Trigonal Li6Cr2MnF18 from first principles

The starting structure is that of Li2MnF6 (P-3m1), with the Mn on one of its sites replaced by Cr.

Method
VASP relaxed the atoms and the lattice in PBE+U, with PBE PAW potentials (Li_sv, F, Cr_pv, Mn_pv), a 520 eV cutoff, Gaussian smearing of 0.05 eV, U = 3.7 eV on Cr d, U = 3.9 eV on Mn d and 3×3×5 k-points along the computed cell's own vectors. r2SCAN was run once at that geometry, with no U, from the same starting spins. Its potential for Cr has the 3p shell in the core. The spins are collinear and spin–orbit coupling is left out, so no moment has an orbital part. An atom's moment is the part within a sphere round it, so the atoms' moments needn't add up to the cell's. In a test, such moments on V to Ni lay typically 0.2 to 0.4 μB from measured ordered moments. In a test, a search of spin orders like the one below ended with antiparallel spins for three in four known antiferromagnets, and with parallel ones for seven in eight ferromagnets.

Computing times, on virtual CPUs of a shared server
Method | k-points | Work | Runs | Total CPU time
PBE+U (VASP) | 3×3×5 | 1 cell of 27 atoms, relaxed | 4 | 2 h
r2SCAN (VASP) | 3×3×5 | 1 cell of 27 atoms, fixed geometry | 1 | 74 min
A total includes any relaxation, mostly from another method's geometry, and further runs for band edges, spin states, other properties or references, whose cells and meshes can differ.

The PBE+U formation energy is against the pure elements, each relaxed by the same method but with no U on Cr or Mn. It includes the fitted corrections of Wang et al. (2021) that the Materials Project uses: −0.462 eV for each F, −1.999 eV for each Cr and −1.668 eV for each Mn. In a test on known compounds, such values lay typically 0.05 eV per atom from measured enthalpies, and over 0.18 in one case of ten. It doesn't show whether the crystal is stable against other compounds.

Results
Property | Method and value
Net spin moment of the 27-atom cell | PBE+U gives 7.00 μB, r2SCAN gives 7.00 μB
Formation energy | PBE+U gives −2.912 eV/atom
Volume | PBE+U gives 10.83 Å³ per atom

In PBE+U the state given has parallel spins, and a gap at the computed k-points. Its spins started with sizes of 4 μB on Cr and 5 μB on Mn. The crystal was first relaxed from a start with parallel spins, and two other patterns of signs were then tried at that geometry. The first state is the one given. The nearest other had antiparallel spins that don't cancel, with a net moment of 3.00 μB for this cell, and lay within 1 meV per atom of Cr or Mn of it, above or below. So small a difference leaves the true order open. The relaxation kept the symmetry of the atoms and their starting spins. Any distortions of under 0.02 Å were then averaged out.

Structure
The crystal is trigonal, P-3m1 (No. 164), with a = 8.663 Å, c = 4.498 Å. These and the sites are of the conventional cell, and the computed one has 27 atoms.

Element | Site | Position | Spin moment in PBE+U (μB) | Spin moment in r2SCAN (μB)
Li | 6g | 0, 0.3428, 0 | 0.00 | 0.00
F | 6i | 0.1049, 0.2097, 0.2139 | −0.01 | 0.02
F | 6i | 0.4642, 0.2321, 0.2719 | −0.01 | 0.00
F | 6i | 0.1295, 0.5647, 0.2464 | −0.01 | 0.00
Cr | 2d | 1/3, 2/3, 0.4905 | 2.03 | 1.98
Mn | 1a | 0, 0, 0 | 3.00 | 2.84